Relaxed structures: Y3Rh2Sn

Films of Y3Rh2Sn were cut with (110) or (101) faces. Each has the bulk's composition, and bare surfaces. Indices refer to the conventional cell of the ordered crystal (P4/mmm). The in-plane lattice was held at the bulk's, and all atoms relaxed.

Y3Rh2Sn (P4/mmm), relaxed in PBEsol:
{"group": "P4/mmm", "cell": {"a": 3.386, "c": 11.246}, "sites": [["Rh", "2h", 0.5, 0.5, 0.1539], ["Sn", "1d", 0.5, 0.5, 0.5], ["Y", "1a", 0, 0, 0], ["Y", "2g", 0, 0, 0.302]]}

The (110) surface of Y3Rh2Sn (P4/mmm), 9.5 Å film, relaxed in r2SCAN:
24
Lattice="11.3589 0 0 0 4.8418 0 0 0 20.1503" pbc="T T F"
Sn 5.679 0 6.304
Y 0 2.421 6.438
Y 3.474 2.421 6.373
Y 7.885 2.421 6.373
Rh 1.753 0 6.741
Rh 9.606 0 6.741
Rh 1.771 2.421 8.785
Rh 9.588 2.421 8.785
Y 0 0 8.896
Y 3.439 0 8.862
Y 7.92 0 8.862
Sn 5.679 2.421 8.85
Sn 5.679 0 11.3
Y 0 2.421 11.254
Y 3.439 2.421 11.288
Y 7.92 2.421 11.288
Rh 1.771 0 11.366
Rh 9.588 0 11.366
Rh 1.753 2.421 13.409
Rh 9.606 2.421 13.409
Y 0 0 13.712
Y 3.474 0 13.777
Y 7.885 0 13.777
Sn 5.679 2.421 13.846

The (110) surface of Y3Rh2Sn (P4/mmm), 9.5 Å film, relaxed in PBEsol:
24
Lattice="11.2451 0 0 0 4.7881 0 0 0 20.1503" pbc="T T F"
Sn 5.623 0 6.42
Y 3.406 2.394 6.416
Y 7.839 2.394 6.416
Y 0 2.394 6.451
Rh 1.726 0 6.765
Rh 9.519 0 6.765
Rh 1.741 2.394 8.787
Sn 5.623 2.394 8.842
Rh 9.504 2.394 8.787
Y 0 0 8.909
Y 3.4 0 8.884
Y 7.845 0 8.884
Y 0 2.394 11.241
Sn 5.623 0 11.308
Y 3.4 2.394 11.266
Y 7.845 2.394 11.266
Rh 1.741 0 11.363
Rh 9.504 0 11.363
Rh 1.726 2.394 13.386
Rh 9.519 2.394 13.386
Y 0 0 13.699
Y 3.406 0 13.734
Y 7.839 0 13.734
Sn 5.623 2.394 13.73

The (101) surface of Y3Rh2Sn (P4/mmm), 9.7 Å film, relaxed in r2SCAN:
18
Lattice="11.8636 0 0 0 3.4237 0 0 0 21.7017" pbc="T T F"
Y 7.496 0 6.809
Rh 1.021 1.712 6.899
Sn 4.97 1.712 7.484
Y 10.927 0 7.609
Y 2.447 0 8.445
Rh 8.698 1.712 8.685
Rh 0.216 1.712 9.731
Y 6.617 0 9.962
Y 9.932 0 10.851
Sn 4 1.712 10.851
Y 1.382 0 11.74
Rh 7.784 1.712 11.971
Rh 11.165 1.712 13.017
Y 5.553 0 13.257
Y 8.936 0 14.093
Sn 3.03 1.712 14.217
Rh 6.978 1.712 14.803
Y 0.503 0 14.893

The (101) surface of Y3Rh2Sn (P4/mmm), 9.7 Å film, relaxed in PBEsol:
18
Lattice="11.7437 0 0 0 3.3857 0 0 0 21.7017" pbc="T T F"
Y 7.413 0 6.848
Rh 0.997 1.693 6.923
Y 10.786 0 7.61
Sn 4.905 1.693 7.582
Y 2.386 0 8.482
Rh 8.596 1.693 8.712
Rh 0.185 1.693 9.722
Y 6.562 0 9.981
Y 9.831 0 10.851
Sn 3.959 1.693 10.851
Y 1.357 0 11.721
Rh 7.733 1.693 11.98
Rh 11.066 1.693 12.99
Y 5.532 0 13.219
Y 8.877 0 14.092
Sn 3.013 1.693 14.119
Rh 6.921 1.693 14.778
Y 0.506 0 14.854
